Relaxed structures: MgZn5O6

A uniaxial stress strained MgZn5O6 along [1-100]. Positive strain is tensile. The atoms and the rest of the lattice relaxed, so that the only stress is the imposed one.

MgZn5O6 (P3m1), -3% uniaxial strain along [1-100], relaxed in PBEsol (VASP):
{"group": "Cm", "cell": {"a": 5.455, "b": 3.293, "c": 15.71, "beta": 90.03}, "sites": [["Mg", "2a", 0.0023, 0, 0.8346], ["O", "2a", 0.0049, 0, 0.0397], ["O", "2a", 0.0054, 0, 0.3737], ["O", "2a", 0.006, 0, 0.7087], ["O", "2a", 0.161, 0.5, 0.2066], ["O", "2a", 0.1615, 0.5, 0.5407], ["O", "2a", 0.1618, 0.5, 0.8728], ["Zn", "2a", 0.0022, 0, 0.1656], ["Zn", "2a", 0.0027, 0, 0.4996], ["Zn", "2a", 0.1635, 0.5, 0.9983], ["Zn", "2a", 0.164, 0.5, 0.3326], ["Zn", "2a", 0.1648, 0.5, 0.6665]]}

MgZn5O6 (P3m1), -1.5% uniaxial strain along [1-100], relaxed in PBEsol (VASP):
{"group": "Cm", "cell": {"a": 5.539, "b": 3.269, "c": 15.655, "beta": 90.01}, "sites": [["Mg", "2a", 0.0013, 0, 0.8349], ["O", "2a", 0.0024, 0, 0.0394], ["O", "2a", 0.0025, 0, 0.3734], ["O", "2a", 0.0028, 0, 0.7084], ["O", "2a", 0.164, 0.5, 0.2063], ["O", "2a", 0.1641, 0.5, 0.5404], ["O", "2a", 0.1645, 0.5, 0.8725], ["Zn", "2a", 0.001, 0, 0.1659], ["Zn", "2a", 0.0011, 0, 0.4999], ["Zn", "2a", 0.1653, 0.5, 0.9986], ["Zn", "2a", 0.1654, 0.5, 0.3329], ["Zn", "2a", 0.1658, 0.5, 0.6668]]}

MgZn5O6 (P3m1), +1.5% uniaxial strain along [1-100], relaxed in PBEsol (VASP):
{"group": "Cm", "cell": {"a": 5.708, "b": 3.225, "c": 15.52, "beta": 90.01}, "sites": [["Mg", "2a", 0.0011, 0, 0.8356], ["O", "2a", 0.0022, 0, 0.0386], ["O", "2a", 0.0023, 0, 0.3726], ["O", "2a", 0.0025, 0, 0.7076], ["O", "2a", 0.3309, 0, 0.2056], ["O", "2a", 0.3311, 0, 0.5396], ["O", "2a", 0.3313, 0, 0.8719], ["Zn", "2a", 0.0011, 0, 0.1667], ["Zn", "2a", 0.0013, 0, 0.5006], ["Zn", "2a", 0.3319, 0, 0.9994], ["Zn", "2a", 0.332, 0, 0.3336], ["Zn", "2a", 0.3323, 0, 0.6675]]}

MgZn5O6 (P3m1), +3% uniaxial strain along [1-100], relaxed in PBEsol (VASP):
{"group": "Cm", "cell": {"a": 5.792, "b": 3.205, "c": 15.443, "beta": 90.02}, "sites": [["Mg", "2a", 0.002, 0, 0.836], ["O", "2a", 0.0041, 0, 0.0382], ["O", "2a", 0.0044, 0, 0.3722], ["O", "2a", 0.0045, 0, 0.7072], ["O", "2a", 0.3289, 0, 0.2051], ["O", "2a", 0.3292, 0, 0.5392], ["O", "2a", 0.3293, 0, 0.8716], ["Zn", "2a", 0.0024, 0, 0.1671], ["Zn", "2a", 0.0027, 0, 0.5011], ["Zn", "2a", 0.3305, 0, 0.9999], ["Zn", "2a", 0.3309, 0, 0.334], ["Zn", "2a", 0.331, 0, 0.6679]]}

MgZn5O6 (P3m1), +3% uniaxial strain along [1-100], other dimensions held, relaxed in PBEsol (VASP):
{"group": "Cm", "cell": {"a": 5.792, "b": 3.247, "c": 15.591, "beta": 90.0}, "sites": [["Mg", "2a", 0.0015, 0, 0.8358], ["O", "2a", 0.0029, 0, 0.0384], ["O", "2a", 0.003, 0, 0.3723], ["O", "2a", 0.0033, 0, 0.7073], ["O", "2a", 0.33, 0, 0.2054], ["O", "2a", 0.3303, 0, 0.5393], ["O", "2a", 0.3307, 0, 0.8719], ["Zn", "2a", 0.0013, 0, 0.1669], ["Zn", "2a", 0.0015, 0, 0.5008], ["Zn", "2a", 0.3316, 0, 0.9998], ["Zn", "2a", 0.3317, 0, 0.3338], ["Zn", "2a", 0.3321, 0, 0.6676]]}
